Relaxed structures: In5GaTe2Se4

Biaxial strain was applied to In5GaTe2Se4 in the (0001) plane. Positive strain is tensile. Indices refer to the conventional cell of the ordered crystal (P3m1). The atoms and the rest of the lattice relaxed, so that the only stress is the imposed one.

In5GaTe2Se4 (P3m1), +1.2% biaxial strain in the (0001) plane, relaxed in PBE+D3(BJ) (VASP):
{"group": "P3m1", "cell": {"a": 4.143, "c": 24.777}, "sites": [["Ga", "1a", 0, 0, 0.1128], ["In", "1a", 0, 0, 0.0063], ["In", "1b", "1/3", "2/3", 0.6794], ["In", "1b", "1/3", "2/3", 0.792], ["In", "1c", "2/3", "1/3", 0.3188], ["In", "1c", "2/3", "1/3", 0.4314], ["Se", "1a", 0, 0, 0.8413], ["Se", "1b", "1/3", "2/3", 0.2695], ["Se", "1c", "2/3", "1/3", 0.1535], ["Se", "1c", "2/3", "1/3", 0.9573], ["Te", "1a", 0, 0, 0.6189], ["Te", "1b", "1/3", "2/3", 0.4918]]}

In5GaTe2Se4 (P3m1), +2.4% biaxial strain in the (0001) plane, relaxed in PBE+D3(BJ) (VASP):
{"group": "P3m1", "cell": {"a": 4.192, "c": 24.528}, "sites": [["Ga", "1a", 0, 0, 0.1135], ["In", "1a", 0, 0, 0.0058], ["In", "1b", "1/3", "2/3", 0.6793], ["In", "1b", "1/3", "2/3", 0.7931], ["In", "1c", "2/3", "1/3", 0.3175], ["In", "1c", "2/3", "1/3", 0.4314], ["Se", "1a", 0, 0, 0.8417], ["Se", "1b", "1/3", "2/3", 0.2691], ["Se", "1c", "2/3", "1/3", 0.1536], ["Se", "1c", "2/3", "1/3", 0.9575], ["Te", "1a", 0, 0, 0.6192], ["Te", "1b", "1/3", "2/3", 0.4914]]}

In5GaTe2Se4 (P3m1), +3.6% biaxial strain in the (0001) plane, relaxed in PBE+D3(BJ) (VASP):
{"group": "P3m1", "cell": {"a": 4.241, "c": 24.267}, "sites": [["Ga", "1a", 0, 0, 0.1141], ["In", "1a", 0, 0, 0.005], ["In", "1b", "1/3", "2/3", 0.6788], ["In", "1b", "1/3", "2/3", 0.7941], ["In", "1c", "2/3", "1/3", 0.3166], ["In", "1c", "2/3", "1/3", 0.4319], ["Se", "1a", 0, 0, 0.8419], ["Se", "1b", "1/3", "2/3", 0.269], ["Se", "1c", "2/3", "1/3", 0.1535], ["Se", "1c", "2/3", "1/3", 0.9576], ["Te", "1a", 0, 0, 0.6193], ["Te", "1b", "1/3", "2/3", 0.4913]]}

In5GaTe2Se4 (P3m1), +3.6% biaxial strain in the (0001) plane, other dimensions held, relaxed in PBE+D3(BJ) (VASP):
{"group": "P3m1", "cell": {"a": 4.241, "c": 25.017}, "sites": [["Ga", "1a", 0, 0, 0.1126], ["In", "1a", 0, 0, 0.0062], ["In", "1b", "1/3", "2/3", 0.6797], ["In", "1b", "1/3", "2/3", 0.7921], ["In", "1c", "2/3", "1/3", 0.3187], ["In", "1c", "2/3", "1/3", 0.4311], ["Se", "1a", 0, 0, 0.8391], ["Se", "1b", "1/3", "2/3", 0.2718], ["Se", "1c", "2/3", "1/3", 0.1514], ["Se", "1c", "2/3", "1/3", 0.9596], ["Te", "1a", 0, 0, 0.6216], ["Te", "1b", "1/3", "2/3", 0.4892]]}
